Relaxed structures: AuAg4CuSn4

Biaxial strain was applied to AuAg4CuSn4 in the (001) plane. Positive strain is tensile. Indices refer to the conventional cell of the ordered crystal (Pm). The atoms and the rest of the lattice relaxed, so that the only stress is the imposed one.

AuAg4CuSn4 (Pm), -2% biaxial strain in the (001) plane, relaxed in PBEsol (VASP):
{"group": "Pm", "cell": {"a": 5.803, "b": 4.53, "c": 7.85, "beta": 96.69}, "sites": [["Ag", "1a", 0.275, 0, 0.1974], ["Ag", "1a", 0.4579, 0, 0.8382], ["Ag", "1b", 0.336, 0.5, 0.6226], ["Ag", "1b", 0.5545, 0.5, 0.3161], ["Au", "1a", 0.9451, 0, 0.8658], ["Cu", "1b", 0.0341, 0.5, 0.3123], ["Sn", "1a", 0.1041, 0, 0.5188], ["Sn", "1a", 0.7635, 0, 0.1772], ["Sn", "1b", 0.2322, 0.5, 0.9821], ["Sn", "1b", 0.7978, 0.5, 0.6695]]}

AuAg4CuSn4 (Pm), -1% biaxial strain in the (001) plane, relaxed in PBEsol (VASP):
{"group": "Pm", "cell": {"a": 5.862, "b": 4.576, "c": 7.722, "beta": 96.35}, "sites": [["Ag", "1a", 0.2781, 0, 0.1959], ["Ag", "1a", 0.4558, 0, 0.8433], ["Ag", "1b", 0.3423, 0.5, 0.6254], ["Ag", "1b", 0.5524, 0.5, 0.3088], ["Au", "1a", 0.9382, 0, 0.8604], ["Cu", "1b", 0.0312, 0.5, 0.3187], ["Sn", "1a", 0.1162, 0, 0.5228], ["Sn", "1a", 0.7667, 0, 0.1801], ["Sn", "1b", 0.2187, 0.5, 0.9828], ["Sn", "1b", 0.8005, 0.5, 0.6617]]}

AuAg4CuSn4 (Pm), +1% biaxial strain in the (001) plane, relaxed in PBEsol (VASP):
{"group": "Pm", "cell": {"a": 5.981, "b": 4.669, "c": 7.501, "beta": 96.57}, "sites": [["Ag", "1a", 0.2853, 0, 0.1962], ["Ag", "1a", 0.4561, 0, 0.8471], ["Ag", "1b", 0.348, 0.5, 0.6243], ["Ag", "1b", 0.5538, 0.5, 0.2971], ["Au", "1a", 0.931, 0, 0.8559], ["Cu", "1b", 0.0261, 0.5, 0.3248], ["Sn", "1a", 0.1234, 0, 0.5282], ["Sn", "1a", 0.7709, 0, 0.185], ["Sn", "1b", 0.2039, 0.5, 0.9842], ["Sn", "1b", 0.8013, 0.5, 0.6573]]}

AuAg4CuSn4 (Pm), +2% biaxial strain in the (001) plane, relaxed in PBEsol (VASP):
{"group": "Pm", "cell": {"a": 6.04, "b": 4.715, "c": 7.404, "beta": 96.84}, "sites": [["Ag", "1a", 0.2881, 0, 0.1962], ["Ag", "1a", 0.4579, 0, 0.8467], ["Ag", "1b", 0.3492, 0.5, 0.6221], ["Ag", "1b", 0.5556, 0.5, 0.2925], ["Au", "1a", 0.9294, 0, 0.8561], ["Cu", "1b", 0.0225, 0.5, 0.3263], ["Sn", "1a", 0.1234, 0, 0.5301], ["Sn", "1a", 0.771, 0, 0.1876], ["Sn", "1b", 0.202, 0.5, 0.9841], ["Sn", "1b", 0.801, 0.5, 0.658]]}

AuAg4CuSn4 (Pm), +2% biaxial strain in the (001) plane, other dimensions held, relaxed in PBEsol (VASP):
{"group": "Pm", "cell": {"a": 6.04, "b": 4.715, "c": 7.6, "beta": 96.51}, "sites": [["Ag", "1a", 0.2862, 0, 0.1956], ["Ag", "1a", 0.4536, 0, 0.8476], ["Ag", "1b", 0.3488, 0.5, 0.6252], ["Ag", "1b", 0.5545, 0.5, 0.2971], ["Au", "1a", 0.9291, 0, 0.8539], ["Cu", "1b", 0.0256, 0.5, 0.3274], ["Sn", "1a", 0.1257, 0, 0.5285], ["Sn", "1a", 0.7723, 0, 0.1829], ["Sn", "1b", 0.202, 0.5, 0.9852], ["Sn", "1b", 0.8023, 0.5, 0.6567]]}
